Computed properties of Pb3ZnSe3Te (Pm)

This crystal was derived from Cd3ZnSe3Te (Pm; itself made from CdSe by substitution) by replacing Cd by Pb.

How was it computed?
Our DFT code relaxed the cell in r2SCAN, with our DFT code's soft PAW datasets, plane waves to 500 eV, Gaussian smearing of 0.02 eV. That geometry also served for G0W0@PBEsol (VASP).

Computing times, on virtual CPUs of a shared AMD EPYC server
Method | k-points | One run
r2SCAN (our DFT code) | 4×6×4 | 88 s on 1 CPU
r2SCAN (VASP) | 4×6×4 | not given
r2SCAN+rVV10+SOC (our DFT code) | 4×6×4 | 94 s on 4 CPUs
HSE06 (VASP) | 2×3×2 | not given
HISS (our DFT code) | 2×3×2 | 73 s on 1 CPU
G0W0@PBEsol (VASP) | 2×3×2 | not given
evGW@r2SCAN (VASP) | 2×3×2 | not given
One run is the wall time to compute the 8-atom cell from scratch, at fixed geometry with those k-points, plus any analysis of its bands, orbitals and charges, which differs between methods.

The cell's proportions changed by 39% as it relaxed. A machine-learned potential finds that this structure, once disturbed, distorts and gains at least 33 meV per atom. The G0W0@PBEsol k-mesh misses a band edge, which was reached by a step of 0.54 eV along the r2SCAN bands. Spin-orbit coupling is left out of the properties listed below, though the crystal holds Pb and Te.

Where are the atoms?
data_Pb3ZnSe3Te
_symmetry_space_group_name_H-M 'Pm'
_symmetry_Int_Tables_number 6
_cell_length_a 6.471
_cell_length_b 4.512
_cell_length_c 9.552
_cell_angle_alpha 90
_cell_angle_beta 90.93
_cell_angle_gamma 90
loop_
_atom_site_label
_atom_site_fract_x
_atom_site_fract_y
_atom_site_fract_z
Zn1 0.0105 0 0.6463
Se1 0.9319 0 0.3779
Se2 0.4061 0.5 0.167
Se3 0.3904 0 0.6556
Pb1 0.4674 0 0.3541
Pb2 0.9669 0.5 0.184
Pb3 0.4275 0.5 0.8367
Te1 0.9028 0.5 0.7783

What does the calculation predict?
Property | r2SCAN | G0W0@PBEsol
Band gap (eV) | 1.08 | 1.36
Formation energy (eV/atom) | −0.517 | n/a
Volume per atom (Å³) | 34.85 | n/a
Harmonic-mean electron mass (m_e) | 0.767 | n/a

In r2SCAN the gap is indirect; the valence edge is mainly Se p and Pb s. evGW@r2SCAN tends to overestimate gaps. The self-consistent evGW@r2SCAN in the program VASP gives a band gap of 1.50 eV. PBEsol in our DFT code disagrees on the formation energy, giving −0.359 eV/atom. Local-orbital PBEsol in the program CP2K disagrees on the band gap, giving 0.67 eV. LMBJ in the program VASP has no result, as it failed a test of convergence.